Relaxed structures: La8Te

One point defect at a time was put into La8Te: La vacancy (12-fold site); La vacancy (13-fold site). The perfect cell has 27 atoms. Its lattice was held, and the atoms relaxed.

A neutral La vacancy (12-fold site) in La8Te (P-62m), 27-atom cell, relaxed in PBEsol (GPAW):
{"group": "Amm2", "cell": {"a": 11.484, "b": 16.597, "c": 9.582}, "sites": [["La", "2b", 0.5, 0, 0.6298], ["La", "4c", 0.1763, 0, 0.6433], ["La", "4c", 0.3191, 0, 0.2775], ["La", "4d", 0, 0.1367, 0.8528], ["La", "4d", 0, 0.1556, 0.4849], ["La", "4e", 0.5, 0.1807, 0.184], ["La", "8f", 0.16, 0.1826, 0.1786], ["La", "8f", 0.3322, 0.1702, 0.5007], ["La", "8f", 0.3354, 0.1321, 0.8679], ["Te", "2b", 0.5, 0, 0.0192], ["Te", "4c", 0.1594, 0, 0.0033]]}

A neutral La vacancy (13-fold site) in La8Te (P-62m), 27-atom cell, relaxed in PBEsol (GPAW):
{"group": "Amm2", "cell": {"a": 11.484, "b": 16.597, "c": 9.582}, "sites": [["La", "2b", 0.5, 0, 0.726], ["La", "4c", 0.1644, 0, 0.7234], ["La", "4c", 0.3523, 0, 0.3616], ["La", "4d", 0, 0.1842, 0.8239], ["La", "4e", 0.5, 0.134, 0.1343], ["La", "4e", 0.5, 0.1709, 0.5049], ["La", "8f", 0.159, 0.1617, 0.4996], ["La", "8f", 0.165, 0.1315, 0.1395], ["La", "8f", 0.3246, 0.1837, 0.8196], ["Te", "2a", 0, 0, 0.9915], ["Te", "4c", 0.3324, 0, 0.9947]]}
